Relaxed structures: Pt4SSe5Te2

One point defect at a time was put into Pt4SSe5Te2: S-on-Pt antisite (site 4 of 4); Se-on-Pt antisite (site 4 of 4); Se interstitial. The perfect cell has 24 atoms. Its lattice was held, and the atoms relaxed.

A neutral S-on-Pt antisite (site 4 of 4) in Pt4SSe5Te2 (P1), 24-atom cell, relaxed in r2SCAN+rVV10:
24
Lattice="-1.7719 -3.7956 6.3196 1.7719 -3.7956 -6.3196 9.1402 1.8978 5.8905" pbc="T T T"
S 5.937 -1.898 -1.773
Te 1.926 -3.8 -1.74
Pt 10.871 -1.893 -0.399
Se 6.929 -3.872 -0.314
Se 4.106 -1.899 0.053
Se 9.007 -1.898 1.302
Se 0.973 -5.691 1.388
Pt 5.06 -3.8 1.418
Se 0.987 -1.901 1.395
Pt 5.06 0.004 1.417
S 5.939 -5.692 2.674
S 5.857 -1.899 2.763
Se 3.158 -3.729 3.095
Se 3.164 -0.064 3.098
Te 8.04 -3.795 4.427
Te 8.046 0.001 4.434
Pt 4.171 -1.898 4.527
Te 0.145 -3.792 4.572
Pt 9.104 -1.902 5.917
Se 5.152 -3.721 6.001
Se 2.399 -1.897 6.326
Se 7.223 -1.896 7.609
Pt 8.244 -3.801 8.977
Pt 8.236 0.005 8.977

A neutral S-on-Pt antisite (site 4 of 4) in Pt4SSe5Te2 (P1), 24-atom cell, relaxed in rVV10:
24
Lattice="-1.8198 -3.8835 6.4631 1.8198 -3.8835 -6.4631 9.0997 1.9417 5.9437" pbc="T T T"
Te 1.977 -3.889 -1.781
S 5.935 -1.942 -1.846
Pt 10.891 -1.935 -0.489
Se 6.951 -3.971 -0.358
Se 4.079 -1.944 0.029
Se 8.987 -1.944 1.246
Se 0.995 -5.822 1.424
Pt 5.045 -3.89 1.413
Se 1.018 -1.947 1.432
Pt 5.046 0.006 1.413
S 5.937 -5.823 2.683
S 5.856 -1.945 2.791
Se 3.102 -3.805 3.116
Se 3.112 -0.072 3.123
Te 7.989 -3.883 4.447
Te 7.998 0.002 4.458
Pt 4.128 -1.942 4.586
Te 0.143 -3.881 4.671
Pt 9.076 -1.947 5.97
Se 5.121 -3.802 6.096
Se 2.319 -1.939 6.428
Se 7.149 -1.937 7.694
Pt 8.184 -3.891 9.101
Pt 8.177 0.006 9.101

A neutral Se-on-Pt antisite (site 4 of 4) in Pt4SSe5Te2 (P1), 24-atom cell, relaxed in r2SCAN+rVV10:
24
Lattice="-1.7719 -3.7956 6.3196 1.7719 -3.7956 -6.3196 9.1402 1.8978 5.8905" pbc="T T T"
Te 1.93 -3.801 -1.733
Pt 10.868 -1.893 -0.396
Se 6.951 -3.903 -0.294
Se 4.061 -1.899 0.084
Se 9.006 -1.897 1.306
Se 0.975 -5.693 1.392
Pt 5.059 -3.799 1.413
Se 0.972 -1.899 1.395
Pt 5.059 0.003 1.412
S 5.973 -5.692 2.645
S 5.859 -1.899 2.759
Se 3.135 -3.697 3.064
Se 3.14 -0.099 3.066
Te 8.038 -3.793 4.43
Te 8.048 -0.001 4.436
Se 4.174 -5.693 4.532
Pt 4.171 -1.898 4.522
Te 0.146 -3.791 4.578
Pt 9.105 -1.902 5.923
Se 5.173 -3.689 6.023
Se 2.397 -1.897 6.321
Se 7.238 -1.898 7.622
Pt 8.249 -3.801 8.983
Pt 8.236 0.006 8.982

A neutral Se-on-Pt antisite (site 4 of 4) in Pt4SSe5Te2 (P1), 24-atom cell, relaxed in rVV10:
24
Lattice="-1.8198 -3.8835 6.4631 1.8198 -3.8835 -6.4631 9.0997 1.9417 5.9437" pbc="T T T"
Te 1.979 -3.889 -1.773
Pt 10.885 -1.935 -0.486
Se 6.971 -3.997 -0.34
Se 4.036 -1.944 0.055
Se 8.984 -1.942 1.252
Se 0.996 -5.825 1.428
Pt 5.045 -3.888 1.406
Se 0.998 -1.944 1.431
Pt 5.045 0.004 1.406
S 5.968 -5.823 2.657
S 5.857 -1.945 2.785
Se 3.082 -3.778 3.088
Se 3.09 -0.104 3.092
Te 7.988 -3.88 4.452
Te 7.999 -0.001 4.461
Se 4.13 -5.825 4.595
Pt 4.13 -1.942 4.581
Te 0.143 -3.88 4.68
Pt 9.077 -1.947 5.976
Se 5.143 -3.771 6.118
Se 2.318 -1.939 6.422
Se 7.166 -1.94 7.711
Pt 8.189 -3.891 9.108
Pt 8.177 0.007 9.108

A neutral Se interstitial in Pt4SSe5Te2 (P1), 24-atom cell, relaxed in r2SCAN+rVV10:
25
Lattice="-1.7719 -3.7956 6.3196 1.7719 -3.7956 -6.3196 9.1402 1.8978 5.8905" pbc="T T T"
Pt 5.73 -1.939 -1.837
Te 2.012 -3.788 -1.706
Se 6.683 -3.839 -0.424
Se 4.006 -1.906 0.007
Pt 0.107 -3.797 0.112
Pt 0.287 -0.006 0.163
Se 9.272 -1.926 1.302
Pt 4.779 -3.877 1.367
Se 1.132 -5.637 1.493
Se 1.145 -1.943 1.488
Se 6.663 -1.013 2.239
S 5.588 -5.689 2.667
Pt -0.769 -5.68 3.143
Se 2.924 -3.876 3.112
S 5.666 -2.648 3.145
Pt -0.752 -1.918 3.147
Se 3.066 -0.036 3.078
Pt 3.884 -1.944 4.484
Te 8.258 -3.879 4.565
Te 0.307 -3.804 4.6
Te 8.231 0.077 4.587
Se 4.865 -3.778 5.835
Se 2.039 -1.819 6.181
Pt 3.036 -3.653 7.579
Se 7.332 -1.898 7.669

A neutral Se interstitial in Pt4SSe5Te2 (P1), 24-atom cell, relaxed in rVV10:
25
Lattice="-1.8198 -3.8835 6.4631 1.8198 -3.8835 -6.4631 9.0997 1.9417 5.9437" pbc="T T T"
Pt 5.795 -1.981 -1.908
Te 1.997 -3.876 -1.767
Se 6.775 -3.919 -0.462
Se 4.028 -1.954 -0.023
Pt 0.052 -3.89 0.097
Pt 0.27 -0.012 0.162
Se 9.22 -1.983 1.225
Pt 4.817 -3.965 1.37
Se 1.107 -5.76 1.515
Se 1.12 -2.003 1.512
Se 6.682 -1.03 2.26
S 5.626 -5.817 2.698
Se 3.052 -0.036 3.129
Pt -0.842 -5.809 3.196
Se 2.904 -3.971 3.155
S 5.682 -2.706 3.182
Pt -0.833 -1.97 3.201
Te 8.165 -3.993 4.592
Pt 3.895 -1.981 4.562
Te 8.137 0.086 4.615
Te 0.257 -3.895 4.681
Se 4.892 -3.864 5.936
Se 2.017 -1.844 6.294
Pt 3.002 -3.726 7.72
Se 7.201 -1.942 7.741
